Relaxed structures: Ba2CePtO6

In Ba2CePtO6, one Ba atom in 6 was replaced by K or Rb. All runs used one cell of 30 atoms, in which the atoms and the lattice relaxed.

Ba2CePtO6 (Fm-3m), relaxed in r2SCAN:
{"group": "Fm-3m", "cell": {"a": 8.437}, "sites": [["Ba", "8c", 0.25, 0.25, 0.25], ["Ce", "4a", 0, 0, 0], ["O", "24e", 0, 0, 0.2615], ["Pt", "4b", 0, 0, 0.5]]}

Ba2CePtO6 (Fm-3m), relaxed in r2SCAN+D3(BJ)-ATM+SOC:
{"group": "Fm-3m", "cell": {"a": 8.422}, "sites": [["Ba", "8c", 0.25, 0.25, 0.25], ["Ce", "4a", 0, 0, 0], ["O", "24e", 0, 0, 0.2614], ["Pt", "4b", 0, 0, 0.5]]}

Ba2CePtO6 (Fm-3m), relaxed in HSE06:
{"group": "Fm-3m", "cell": {"a": 8.393}, "sites": [["Ba", "8c", 0.25, 0.25, 0.25], ["Ce", "4a", 0, 0, 0], ["O", "24e", 0, 0, 0.2611], ["Pt", "4b", 0, 0, 0.5]]}

K substituting for Ba in Ba2CePtO6 (Fm-3m), 1 in 6, relaxed in r2SCAN:
{"group": "I-4m2", "cell": {"a": 5.95, "c": 25.259}, "sites": [["Ba", "2d", 0, 0.5, 0.75], ["Ba", "4f", 0, 0.5, 0.0855], ["Ba", "4f", 0, 0.5, 0.584], ["Ce", "2b", 0, 0, 0.5], ["Ce", "4e", 0, 0, 0.1689], ["K", "2c", 0, 0.5, 0.25], ["O", "4e", 0, 0, 0.0795], ["O", "4e", 0, 0, 0.255], ["O", "4e", 0, 0, 0.413], ["O", "8g", 0.2378, 0.2378, 0], ["O", "16j", 0.234, 0.241, 0.6651], ["Pt", "2a", 0, 0, 0], ["Pt", "4e", 0, 0, 0.3338]]}

K substituting for Ba in Ba2CePtO6 (Fm-3m), 1 in 6, relaxed in PBEsol:
{"group": "I-4m2", "cell": {"a": 5.912, "c": 25.104}, "sites": [["Ba", "2d", 0, 0.5, 0.75], ["Ba", "4f", 0, 0.5, 0.0854], ["Ba", "4f", 0, 0.5, 0.5842], ["Ce", "2b", 0, 0, 0.5], ["Ce", "4e", 0, 0, 0.1687], ["K", "2c", 0, 0.5, 0.25], ["O", "4e", 0, 0, 0.0796], ["O", "4e", 0, 0, 0.2549], ["O", "4e", 0, 0, 0.4131], ["O", "8g", 0.2378, 0.2378, 0], ["O", "16j", 0.234, 0.2413, 0.665], ["Pt", "2a", 0, 0, 0], ["Pt", "4e", 0, 0, 0.3339]]}
